Crystal record: MoWRu6Ge8 (R3)

This crystal was modelled from WRu3Ge4 (R3; itself made from RuGe by substitution) by replacing 50% of the W by Mo in an ordered pattern.

How was it computed?
Structure relaxed by r2SCAN in the program VASP. Also run on that structure: the hybrid HSE06 (VASP). Relaxed separately: PBEsol (Quantum ESPRESSO).

Computing times, on virtual CPUs of a shared AMD EPYC server
Method | k-points | One run
r2SCAN (VASP) | 5×5×5 | not given
r2SCAN (GPAW) | 5×5×5 | 6.8 min on 8 CPUs
PBEsol (Quantum ESPRESSO) | 5×5×5 | not given
SCAN+rVV10 (VASP) | 5×5×5 | not given
SCAN (VASP) | 5×5×5 | not given
HSE06 (VASP) | 6×6×6 | not given
One run is the wall time to compute the 16-atom cell from scratch, at fixed geometry with those k-points, plus any analysis of its bands, orbitals and charges, which differs between methods. HSE06 (VASP) takes its exact exchange from every second k-point along each axis.

HSE06 tends to make a metal's bands too wide and its moments too large, so a GGA is often nearer to measurement. The density of states is a broadened average over interpolated bands, and can be 20% or more from the value at the Fermi level itself.

What does the calculation predict?
Formation energy (eV/atom): r2SCAN gives −0.160, PBEsol gives −0.228
Volume per atom (Å³): r2SCAN gives 14.59, PBEsol gives 14.33
Density of states within 0.4 eV of E_F (states/eV per atom): r2SCAN gives 0.56, HSE06 gives 0.36, PBEsol gives 0.61

It has no band gap in r2SCAN, and the states at the Fermi level are mainly Ru d. It has none in HSE06 either.

What is known of its stability?
At 0 K, the machine-learned potential MACE-MPA-0 finds no imaginary vibration at the zone centre.

Where are the atoms?
The crystal is trigonal (R3). Its primitive cell in extended XYZ format, in Å:
16
Lattice="3.4587 -1.9969 5.6342 -3.4587 -1.9969 5.6342 0 -3.9938 -5.6342" pbc="T T T"
Ge 0 -3.994 -4.912
Ge 0 -3.994 3.51
Ge -1.709 -3.781 -0.265
Ge 1.738 -1.713 2.613
Ge 1.039 -2.62 -0.265
Ge 1.106 -6.639 2.613
Ge 0.671 -5.58 -0.265
Ge -2.844 -3.629 2.613
Ru -1.685 -2.111 4.591
Ru 1.768 -3.962 1.717
Ru 2.473 -3.476 4.591
Ru -0.856 -5.54 1.717
Ru -0.788 -6.395 4.591
Ru -0.911 -2.479 1.717
Mo 0 -3.994 -2.423
W 0 -3.994 6.029